CdMgZn2S2Se2 (P2)

This crystal was modelled from CdZn3S2Se2 (Cmm2; itself made from CdZn3S4 by substitution) by replacing 33.3% of the Zn by Mg in an ordered pattern.

The geometry is from PBEsol (VASP, 450 eV cutoff) under symmetry constraints. Single-point runs followed with the hybrid HSE06@PBE (GPAW). Values from the machine-learned potential PET-OMat-S follow a separate relaxation.

Computing times, on virtual CPUs of a shared server
Method | k-points | One run
PBEsol (VASP) | 4×4×4 | not given
r2SCAN (GPAW) | 4×4×4 | 6 min on 6 CPUs
HSE06@PBE (GPAW) | 2×2×2 | 83 s on 2 CPUs
PET-OMat-S | n/a | under 1 s on 1 CPU
One run is the wall time to compute the 8-atom cell from scratch, at fixed geometry with those k-points, plus any analysis of its bands, orbitals and charges, which differs between methods.

The formation energy's elemental references include the S8 molecule.

{"space_group": "P2 (No. 3)", "abc_angstrom": [5.652, 5.649, 5.753], "angles": [90, 90.08, 90], "sites": [["S", "2e", 0.2538, 0.2558, 0.2709], ["Mg", "1c", 0.5, 0.4833, 0], ["Zn", "1b", 0, 0.4885, 0.5], ["Zn", "1d", 0.5, 0.0157, 0.5], ["Se", "2e", 0.257, 0.7453, 0.7315], ["Cd", "1a", 0, 0.0102, 0]]}

Property | Method and value
Band gap (eV) | PBEsol gives 1.51, HSE06@PBE gives 2.60
Formation energy (eV/atom) | PBEsol gives −0.824, PET-OMat-S gives −0.854
Volume per atom (Å³) | PBEsol gives 22.96, PET-OMat-S gives 24.07
Bulk modulus (GPa) | PBEsol gives 62, PET-OMat-S gives 55
Harmonic-mean electron mass (m_e) | PBEsol gives 0.142
Harmonic-mean hole mass (m_e) | PBEsol gives 0.35

In PBEsol the gap is direct; the valence edge is mainly Se p and S p.

At 0 K, PBEsol finds no imaginary vibration at the zone centre. Its PBEsol energy of mixing from CdZn3S2Se2 and CdMg3S2Se2 in the Cmm2 structure is +5 meV/atom.